Relaxed structures: GeTeSe4

In GeTeSe4 at 1.5 GPa, every Ge atom was replaced by Si, Ti or Zr. Each began in the structure of GeTeSe4, and the atoms and the lattice relaxed at 1.5 GPa within its symmetry.

TiTeSe4 (Cmmm), at 1.5 GPa, relaxed in PBEsol (GPAW):
{"group": "Cmmm", "cell": {"a": 8.758, "b": 8.903, "c": 3.835}, "sites": [["Se", "4g", 0.184, 0.5, 0], ["Se", "4j", 0, 0.2163, 0.5], ["Te", "2a", 0, 0, 0], ["Ti", "2c", 0, 0.5, 0.5]]}

ZrTeSe4 (Cmmm), at 1.5 GPa, relaxed in PBEsol (GPAW):
{"group": "Cmmm", "cell": {"a": 9.01, "b": 9.072, "c": 3.928}, "sites": [["Se", "4g", 0.1931, 0.5, 0], ["Se", "4j", 0, 0.2074, 0.5], ["Te", "2a", 0, 0, 0], ["Zr", "2c", 0, 0.5, 0.5]]}
